Computed properties of MnSnO2Br2 (Pmm2)

This crystal was built from MnZrO2Br2 (Pmm2; itself made from VOCl by substitution) by replacing Zr by Sn.

Method
The geometry is from rev-vdW-DF2 (VASP, 520 eV cutoff) under symmetry constraints.

Computing times, on virtual CPUs of a shared server
Method | k-points | One run
rev-vdW-DF2 (VASP) | 6×6×4 | 3 min on 12 CPUs
One run is the wall time to compute the 12-atom cell from scratch, at fixed geometry with those k-points, plus any analysis of its bands, orbitals and charges, which differs between methods.

The density of states is a broadened average over interpolated bands, and can be 20% or more from the value at the Fermi level itself. rev-vdW-DF2 often misses the gap of magnetic compounds like this one. The formation energy's elemental references include the Br2 molecule and antiferromagnetic fcc Mn. Bulk MnSnO2Br2 was computed with one antiparallel order, which can lower its symmetry. At its relaxed geometry under rev-vdW-DF2, the parallel order ends about 55 meV per magnetic atom higher, and no other order was tried.

Structure
data_MnSnO2Br2
_symmetry_space_group_name_H-M 'Pmm2'
_symmetry_Int_Tables_number 25
_cell_length_a 3.574
_cell_length_b 3.986
_cell_length_c 8.482
_cell_angle_alpha 90
_cell_angle_beta 90
_cell_angle_gamma 90
loop_
_atom_site_label
_atom_site_fract_x
_atom_site_fract_y
_atom_site_fract_z
O1 0 0 0.9655
O2 0.5 0.5 0.0478
Mn1 0 0.5 0.8723
Br1 0.5 0.5 0.6602
Br2 0 0 0.3473
Sn1 0.5 0 0.1069

Properties
Property | rev-vdW-DF2
Formation energy (eV/atom) | −1.292
Volume per atom (Å³) | 20.14
Density of states within 0.4 eV of E_F (states/eV per atom) | 0.23

It has no band gap in rev-vdW-DF2, and the states at the Fermi level are mainly Mn d and Br p.